Relaxed structures: LaTi2AlC

In LaTi2AlC, every Al atom was replaced by Mg, Ga, In or Sn. Each began in the structure of LaTi2AlC, and the atoms and the lattice relaxed within its symmetry.

LaTi2AlC (P4/mmm), relaxed in SCAN+rVV10 (VASP):
{"group": "P4/mmm", "cell": {"a": 4.325, "c": 5.029}, "sites": [["Al", "1a", 0, 0, 0], ["C", "1d", 0.5, 0.5, 0.5], ["La", "1c", 0.5, 0.5, 0], ["Ti", "2e", 0, 0.5, 0.5]]}

LaTi2MgC (P4/mmm), unstable to distortion according to a learned potential, relaxed in PBEsol (our DFT code):
{"group": "P4/mmm", "cell": {"a": 4.322, "c": 5.099}, "sites": [["C", "1d", 0.5, 0.5, 0.5], ["La", "1c", 0.5, 0.5, 0], ["Mg", "1a", 0, 0, 0], ["Ti", "2e", 0, 0.5, 0.5]]}

LaTi2MgC (P4/mmm), unstable to distortion according to a learned potential, relaxed in SCAN+rVV10 (VASP):
{"group": "P4/mmm", "cell": {"a": 4.353, "c": 5.148}, "sites": [["C", "1d", 0.5, 0.5, 0.5], ["La", "1c", 0.5, 0.5, 0], ["Mg", "1a", 0, 0, 0], ["Ti", "2e", 0, 0.5, 0.5]]}

LaTi2MgC (P4/mmm), unstable to distortion according to a learned potential, relaxed in HSE06 (our DFT code):
{"group": "P4/mmm", "cell": {"a": 4.343, "c": 5.161}, "sites": [["C", "1d", 0.5, 0.5, 0.5], ["La", "1c", 0.5, 0.5, 0], ["Mg", "1a", 0, 0, 0], ["Ti", "2e", 0, 0.5, 0.5]]}

LaTi2GaC (P4/mmm), spin-polarized, unstable to distortion according to a learned potential, relaxed in PBEsol (our DFT code):
{"group": "P4/mmm", "cell": {"a": 4.276, "c": 4.996}, "sites": [["C", "1d", 0.5, 0.5, 0.5], ["Ga", "1a", 0, 0, 0], ["La", "1c", 0.5, 0.5, 0], ["Ti", "2e", 0, 0.5, 0.5]]}

LaTi2GaC (P4/mmm), spin-polarized, unstable to distortion according to a learned potential, relaxed in SCAN+rVV10 (VASP):
{"group": "P4/mmm", "cell": {"a": 4.307, "c": 5.077}, "sites": [["C", "1d", 0.5, 0.5, 0.5], ["Ga", "1a", 0, 0, 0], ["La", "1c", 0.5, 0.5, 0], ["Ti", "2e", 0, 0.5, 0.5]]}

LaTi2GaC (P4/mmm), spin-polarized, unstable to distortion according to a learned potential, relaxed in HSE06 (our DFT code) (doubtful):
{"group": "P4/mmm", "cell": {"a": 4.34, "c": 5.118}, "sites": [["C", "1d", 0.5, 0.5, 0.5], ["Ga", "1a", 0, 0, 0], ["La", "1c", 0.5, 0.5, 0], ["Ti", "2e", 0, 0.5, 0.5]]}

LaTi2InC (P4/mmm), spin-polarized, unstable to distortion according to a learned potential, relaxed in PBEsol (our DFT code):
{"group": "P4/mmm", "cell": {"a": 4.37, "c": 5.017}, "sites": [["C", "1d", 0.5, 0.5, 0.5], ["In", "1a", 0, 0, 0], ["La", "1c", 0.5, 0.5, 0], ["Ti", "2e", 0, 0.5, 0.5]]}

LaTi2InC (P4/mmm), spin-polarized, unstable to distortion according to a learned potential, relaxed in SCAN+rVV10 (VASP):
{"group": "P4/mmm", "cell": {"a": 4.406, "c": 5.086}, "sites": [["C", "1d", 0.5, 0.5, 0.5], ["In", "1a", 0, 0, 0], ["La", "1c", 0.5, 0.5, 0], ["Ti", "2e", 0, 0.5, 0.5]]}

LaTi2InC (P4/mmm), spin-polarized, unstable to distortion according to a learned potential, relaxed in HSE06 (our DFT code):
{"group": "P4/mmm", "cell": {"a": 4.442, "c": 5.146}, "sites": [["C", "1d", 0.5, 0.5, 0.5], ["In", "1a", 0, 0, 0], ["La", "1c", 0.5, 0.5, 0], ["Ti", "2e", 0, 0.5, 0.5]]}

LaTi2SnC (P4/mmm), spin-polarized, unstable to distortion according to a learned potential, relaxed in PBEsol (our DFT code):
{"group": "P4/mmm", "cell": {"a": 4.366, "c": 5.037}, "sites": [["C", "1d", 0.5, 0.5, 0.5], ["La", "1c", 0.5, 0.5, 0], ["Sn", "1a", 0, 0, 0], ["Ti", "2e", 0, 0.5, 0.5]]}

LaTi2SnC (P4/mmm), spin-polarized, unstable to distortion according to a learned potential, relaxed in SCAN+rVV10 (VASP):
{"group": "P4/mmm", "cell": {"a": 4.417, "c": 5.11}, "sites": [["C", "1d", 0.5, 0.5, 0.5], ["La", "1c", 0.5, 0.5, 0], ["Sn", "1a", 0, 0, 0], ["Ti", "2e", 0, 0.5, 0.5]]}

LaTi2SnC (P4/mmm), spin-polarized, unstable to distortion according to a learned potential, relaxed in HSE06 (our DFT code):
{"group": "P4/mmm", "cell": {"a": 4.456, "c": 5.12}, "sites": [["C", "1d", 0.5, 0.5, 0.5], ["La", "1c", 0.5, 0.5, 0], ["Sn", "1a", 0, 0, 0], ["Ti", "2e", 0, 0.5, 0.5]]}

LaTi2InC (P4/mmm), held on the lattice of LaTi2AlC, spin-polarized, relaxed in r2SCAN (our DFT code):
{"group": "P4/mmm", "cell": {"a": 4.341, "c": 5.042}, "sites": [["C", "1d", 0.5, 0.5, 0.5], ["In", "1a", 0, 0, 0], ["La", "1c", 0.5, 0.5, 0], ["Ti", "2e", 0, 0.5, 0.5]]}

LaTi2InC (P4/mmm), held on the lattice of LaTi2AlC, spin-polarized, relaxed in PBEsol (our DFT code):
{"group": "P4/mmm", "cell": {"a": 4.298, "c": 4.982}, "sites": [["C", "1d", 0.5, 0.5, 0.5], ["In", "1a", 0, 0, 0], ["La", "1c", 0.5, 0.5, 0], ["Ti", "2e", 0, 0.5, 0.5]]}

LaTi2InC (P4/mmm), held on the lattice of LaTi2AlC, spin-polarized, relaxed in SCAN+rVV10 (VASP):
{"group": "P4/mmm", "cell": {"a": 4.325, "c": 5.029}, "sites": [["C", "1d", 0.5, 0.5, 0.5], ["In", "1a", 0, 0, 0], ["La", "1c", 0.5, 0.5, 0], ["Ti", "2e", 0, 0.5, 0.5]]}

LaTi2InC (P4/mmm), held on the lattice of LaTi2AlC, spin-polarized, relaxed in HSE06 (our DFT code) (doubtful):
{"group": "P4/mmm", "cell": {"a": 4.32, "c": 5.018}, "sites": [["C", "1d", 0.5, 0.5, 0.5], ["In", "1a", 0, 0, 0], ["La", "1c", 0.5, 0.5, 0], ["Ti", "2e", 0, 0.5, 0.5]]}
